Relaxed structures: Na2Pd3O4

A uniaxial stress strained Na2Pd3O4 along [001]. Positive strain is tensile. The atoms and the rest of the lattice relaxed, so that the only stress is the imposed one.

Na2Pd3O4 (Immm), relaxed in HSE06 (our DFT code):
{"group": "Immm", "cell": {"a": 3.041, "b": 5.443, "c": 13.271}, "sites": [["Na", "4i", 0, 0, 0.1999], ["O", "8l", 0, 0.2457, 0.3862], ["Pd", "2b", 0, 0.5, 0.5], ["Pd", "4j", 0, 0.5, 0.1071]]}

Na2Pd3O4 (Immm), relaxed in optPBE-vdW (VASP):
{"group": "Immm", "cell": {"a": 3.1, "b": 5.536, "c": 13.279}, "sites": [["Na", "4i", 0, 0, 0.2023], ["O", "8l", 0, 0.2463, 0.3836], ["Pd", "2b", 0, 0.5, 0.5], ["Pd", "4j", 0, 0.5, 0.1068]]}

Na2Pd3O4 (Immm), relaxed in r2SCAN+D3(BJ) (our DFT code):
{"group": "Immm", "cell": {"a": 3.046, "b": 5.447, "c": 12.982}, "sites": [["Na", "4i", 0, 0, 0.2028], ["O", "8l", 0, 0.2467, 0.3831], ["Pd", "2b", 0, 0.5, 0.5], ["Pd", "4j", 0, 0.5, 0.1074]]}

Na2Pd3O4 (Immm), relaxed in BLYP (SIESTA):
{"group": "Immm", "cell": {"a": 3.14, "b": 5.594, "c": 13.57}, "sites": [["Na", "4i", 0, 0, 0.2017], ["O", "8l", 0, 0.2463, 0.3842], ["Pd", "2b", 0, 0.5, 0.5], ["Pd", "4j", 0, 0.5, 0.1063]]}

Na2Pd3O4 (Immm), -2% uniaxial strain along [001], relaxed in HSE06 (our DFT code):
{"group": "Immm", "cell": {"a": 3.049, "b": 5.454, "c": 13.008}, "sites": [["Na", "4i", 0, 0, 0.2011], ["O", "8l", 0, 0.2447, 0.3848], ["Pd", "2b", 0, 0.5, 0.5], ["Pd", "4j", 0, 0.5, 0.1078]]}

Na2Pd3O4 (Immm), -2% uniaxial strain along [001], relaxed in PBEsol (our DFT code):
{"group": "Immm", "cell": {"a": 3.057, "b": 5.441, "c": 12.938}, "sites": [["Na", "4i", 0, 0, 0.2028], ["O", "8l", 0, 0.2447, 0.3844], ["Pd", "2b", 0, 0.5, 0.5], ["Pd", "4j", 0, 0.5, 0.1059]]}

Na2Pd3O4 (Immm), -2% uniaxial strain along [001], relaxed in r2SCAN (our DFT code):
{"group": "Immm", "cell": {"a": 3.066, "b": 5.479, "c": 12.876}, "sites": [["Na", "4i", 0, 0, 0.2025], ["O", "8l", 0, 0.2453, 0.3829], ["Pd", "2b", 0, 0.5, 0.5], ["Pd", "4j", 0, 0.5, 0.1075]]}

Na2Pd3O4 (Immm), -2% uniaxial strain along [001], relaxed in optPBE-vdW (VASP):
{"group": "Immm", "cell": {"a": 3.11, "b": 5.549, "c": 13.014}, "sites": [["Na", "4i", 0, 0, 0.2029], ["O", "8l", 0, 0.2452, 0.3823], ["Pd", "2b", 0, 0.5, 0.5], ["Pd", "4j", 0, 0.5, 0.1074]]}

Na2Pd3O4 (Immm), -2% uniaxial strain along [001], relaxed in r2SCAN+D3(BJ) (our DFT code):
{"group": "Immm", "cell": {"a": 3.056, "b": 5.46, "c": 12.722}, "sites": [["Na", "4i", 0, 0, 0.2032], ["O", "8l", 0, 0.2455, 0.3818], ["Pd", "2b", 0, 0.5, 0.5], ["Pd", "4j", 0, 0.5, 0.1081]]}

Na2Pd3O4 (Immm), -2% uniaxial strain along [001], relaxed in BLYP (SIESTA):
{"group": "Immm", "cell": {"a": 3.15, "b": 5.606, "c": 13.3}, "sites": [["Na", "4i", 0, 0, 0.2027], ["O", "8l", 0, 0.2452, 0.3829], ["Pd", "2b", 0, 0.5, 0.5], ["Pd", "4j", 0, 0.5, 0.1068]]}

Na2Pd3O4 (Immm), -1% uniaxial strain along [001], relaxed in HSE06 (our DFT code):
{"group": "Immm", "cell": {"a": 3.045, "b": 5.448, "c": 13.14}, "sites": [["Na", "4i", 0, 0, 0.2005], ["O", "8l", 0, 0.2452, 0.3855], ["Pd", "2b", 0, 0.5, 0.5], ["Pd", "4j", 0, 0.5, 0.1074]]}

Na2Pd3O4 (Immm), -1% uniaxial strain along [001], relaxed in PBEsol (our DFT code):
{"group": "Immm", "cell": {"a": 3.052, "b": 5.435, "c": 13.07}, "sites": [["Na", "4i", 0, 0, 0.2024], ["O", "8l", 0, 0.2453, 0.3851], ["Pd", "2b", 0, 0.5, 0.5], ["Pd", "4j", 0, 0.5, 0.1055]]}

Na2Pd3O4 (Immm), -1% uniaxial strain along [001], relaxed in r2SCAN (our DFT code):
{"group": "Immm", "cell": {"a": 3.061, "b": 5.473, "c": 13.007}, "sites": [["Na", "4i", 0, 0, 0.2022], ["O", "8l", 0, 0.2459, 0.3835], ["Pd", "2b", 0, 0.5, 0.5], ["Pd", "4j", 0, 0.5, 0.1071]]}

Na2Pd3O4 (Immm), -1% uniaxial strain along [001], relaxed in optPBE-vdW (VASP):
{"group": "Immm", "cell": {"a": 3.105, "b": 5.542, "c": 13.147}, "sites": [["Na", "4i", 0, 0, 0.2027], ["O", "8l", 0, 0.2458, 0.3829], ["Pd", "2b", 0, 0.5, 0.5], ["Pd", "4j", 0, 0.5, 0.1071]]}

Na2Pd3O4 (Immm), -1% uniaxial strain along [001], relaxed in r2SCAN+D3(BJ) (our DFT code):
{"group": "Immm", "cell": {"a": 3.051, "b": 5.454, "c": 12.852}, "sites": [["Na", "4i", 0, 0, 0.203], ["O", "8l", 0, 0.2461, 0.3824], ["Pd", "2b", 0, 0.5, 0.5], ["Pd", "4j", 0, 0.5, 0.1077]]}

Na2Pd3O4 (Immm), -1% uniaxial strain along [001], relaxed in BLYP (SIESTA):
{"group": "Immm", "cell": {"a": 3.145, "b": 5.6, "c": 13.435}, "sites": [["Na", "4i", 0, 0, 0.2023], ["O", "8l", 0, 0.2458, 0.3835], ["Pd", "2b", 0, 0.5, 0.5], ["Pd", "4j", 0, 0.5, 0.1066]]}

Na2Pd3O4 (Immm), +1% uniaxial strain along [001], relaxed in HSE06 (our DFT code):
{"group": "Immm", "cell": {"a": 3.038, "b": 5.438, "c": 13.406}, "sites": [["Na", "4i", 0, 0, 0.1989], ["O", "8l", 0, 0.2462, 0.3869], ["Pd", "2b", 0, 0.5, 0.5], ["Pd", "4j", 0, 0.5, 0.1067]]}

Na2Pd3O4 (Immm), +1% uniaxial strain along [001], relaxed in PBEsol (our DFT code):
{"group": "Immm", "cell": {"a": 3.043, "b": 5.422, "c": 13.335}, "sites": [["Na", "4i", 0, 0, 0.2013], ["O", "8l", 0, 0.2464, 0.3865], ["Pd", "2b", 0, 0.5, 0.5], ["Pd", "4j", 0, 0.5, 0.1047]]}

Na2Pd3O4 (Immm), +1% uniaxial strain along [001], relaxed in r2SCAN (our DFT code):
{"group": "Immm", "cell": {"a": 3.052, "b": 5.461, "c": 13.27}, "sites": [["Na", "4i", 0, 0, 0.2011], ["O", "8l", 0, 0.2469, 0.3849], ["Pd", "2b", 0, 0.5, 0.5], ["Pd", "4j", 0, 0.5, 0.1064]]}

Na2Pd3O4 (Immm), +1% uniaxial strain along [001], relaxed in optPBE-vdW (VASP):
{"group": "Immm", "cell": {"a": 3.095, "b": 5.53, "c": 13.412}, "sites": [["Na", "4i", 0, 0, 0.2018], ["O", "8l", 0, 0.2469, 0.3842], ["Pd", "2b", 0, 0.5, 0.5], ["Pd", "4j", 0, 0.5, 0.1065]]}

Na2Pd3O4 (Immm), +1% uniaxial strain along [001], relaxed in r2SCAN+D3(BJ) (our DFT code):
{"group": "Immm", "cell": {"a": 3.042, "b": 5.441, "c": 13.112}, "sites": [["Na", "4i", 0, 0, 0.2024], ["O", "8l", 0, 0.2472, 0.3838], ["Pd", "2b", 0, 0.5, 0.5], ["Pd", "4j", 0, 0.5, 0.107]]}

Na2Pd3O4 (Immm), +1% uniaxial strain along [001], relaxed in BLYP (SIESTA):
{"group": "Immm", "cell": {"a": 3.136, "b": 5.588, "c": 13.707}, "sites": [["Na", "4i", 0, 0, 0.2009], ["O", "8l", 0, 0.2468, 0.3848], ["Pd", "2b", 0, 0.5, 0.5], ["Pd", "4j", 0, 0.5, 0.1061]]}

Na2Pd3O4 (Immm), +2% uniaxial strain along [001], relaxed in HSE06 (our DFT code):
{"group": "Immm", "cell": {"a": 3.034, "b": 5.434, "c": 13.539}, "sites": [["Na", "4i", 0, 0, 0.1979], ["O", "8l", 0, 0.2466, 0.3876], ["Pd", "2b", 0, 0.5, 0.5], ["Pd", "4j", 0, 0.5, 0.1063]]}

Na2Pd3O4 (Immm), +2% uniaxial strain along [001], relaxed in PBEsol (our DFT code):
{"group": "Immm", "cell": {"a": 3.04, "b": 5.417, "c": 13.467}, "sites": [["Na", "4i", 0, 0, 0.2005], ["O", "8l", 0, 0.2469, 0.3872], ["Pd", "2b", 0, 0.5, 0.5], ["Pd", "4j", 0, 0.5, 0.1043]]}

Na2Pd3O4 (Immm), +2% uniaxial strain along [001], relaxed in r2SCAN (our DFT code):
{"group": "Immm", "cell": {"a": 3.048, "b": 5.456, "c": 13.401}, "sites": [["Na", "4i", 0, 0, 0.2003], ["O", "8l", 0, 0.2474, 0.3856], ["Pd", "2b", 0, 0.5, 0.5], ["Pd", "4j", 0, 0.5, 0.1061]]}

Na2Pd3O4 (Immm), +2% uniaxial strain along [001], relaxed in optPBE-vdW (VASP):
{"group": "Immm", "cell": {"a": 3.091, "b": 5.524, "c": 13.545}, "sites": [["Na", "4i", 0, 0, 0.2012], ["O", "8l", 0, 0.2474, 0.3849], ["Pd", "2b", 0, 0.5, 0.5], ["Pd", "4j", 0, 0.5, 0.1062]]}

Na2Pd3O4 (Immm), +2% uniaxial strain along [001], relaxed in r2SCAN+D3(BJ) (our DFT code):
{"group": "Immm", "cell": {"a": 3.037, "b": 5.436, "c": 13.242}, "sites": [["Na", "4i", 0, 0, 0.2019], ["O", "8l", 0, 0.2477, 0.3844], ["Pd", "2b", 0, 0.5, 0.5], ["Pd", "4j", 0, 0.5, 0.1067]]}

Na2Pd3O4 (Immm), +2% uniaxial strain along [001], relaxed in BLYP (SIESTA):
{"group": "Immm", "cell": {"a": 3.132, "b": 5.583, "c": 13.842}, "sites": [["Na", "4i", 0, 0, 0.2001], ["O", "8l", 0, 0.2473, 0.3854], ["Pd", "2b", 0, 0.5, 0.5], ["Pd", "4j", 0, 0.5, 0.1059]]}

Na2Pd3O4 (Immm), +2% uniaxial strain along [001], other dimensions held, relaxed in HSE06 (our DFT code):
{"group": "Immm", "cell": {"a": 3.042, "b": 5.442, "c": 13.539}, "sites": [["Na", "4i", 0, 0, 0.1977], ["O", "8l", 0, 0.2462, 0.3878], ["Pd", "2b", 0, 0.5, 0.5], ["Pd", "4j", 0, 0.5, 0.1062]]}

Na2Pd3O4 (Immm), +2% uniaxial strain along [001], other dimensions held, relaxed in PBEsol (our DFT code):
{"group": "Immm", "cell": {"a": 3.048, "b": 5.428, "c": 13.467}, "sites": [["Na", "4i", 0, 0, 0.2002], ["O", "8l", 0, 0.2464, 0.3874], ["Pd", "2b", 0, 0.5, 0.5], ["Pd", "4j", 0, 0.5, 0.1042]]}

Na2Pd3O4 (Immm), +2% uniaxial strain along [001], other dimensions held, relaxed in r2SCAN (our DFT code):
{"group": "Immm", "cell": {"a": 3.056, "b": 5.467, "c": 13.401}, "sites": [["Na", "4i", 0, 0, 0.2], ["O", "8l", 0, 0.2469, 0.3858], ["Pd", "2b", 0, 0.5, 0.5], ["Pd", "4j", 0, 0.5, 0.106]]}

Na2Pd3O4 (Immm), +2% uniaxial strain along [001], other dimensions held, relaxed in optPBE-vdW (VASP):
{"group": "Immm", "cell": {"a": 3.1, "b": 5.536, "c": 13.545}, "sites": [["Na", "4i", 0, 0, 0.2009], ["O", "8l", 0, 0.2469, 0.385], ["Pd", "2b", 0, 0.5, 0.5], ["Pd", "4j", 0, 0.5, 0.1061]]}

Na2Pd3O4 (Immm), +2% uniaxial strain along [001], other dimensions held, relaxed in r2SCAN+D3(BJ) (our DFT code):
{"group": "Immm", "cell": {"a": 3.046, "b": 5.447, "c": 13.242}, "sites": [["Na", "4i", 0, 0, 0.2016], ["O", "8l", 0, 0.2472, 0.3846], ["Pd", "2b", 0, 0.5, 0.5], ["Pd", "4j", 0, 0.5, 0.1066]]}

Na2Pd3O4 (Immm), +2% uniaxial strain along [001], other dimensions held, relaxed in BLYP (SIESTA):
{"group": "Immm", "cell": {"a": 3.14, "b": 5.594, "c": 13.842}, "sites": [["Na", "4i", 0, 0, 0.1999], ["O", "8l", 0, 0.2468, 0.3856], ["Pd", "2b", 0, 0.5, 0.5], ["Pd", "4j", 0, 0.5, 0.1058]]}
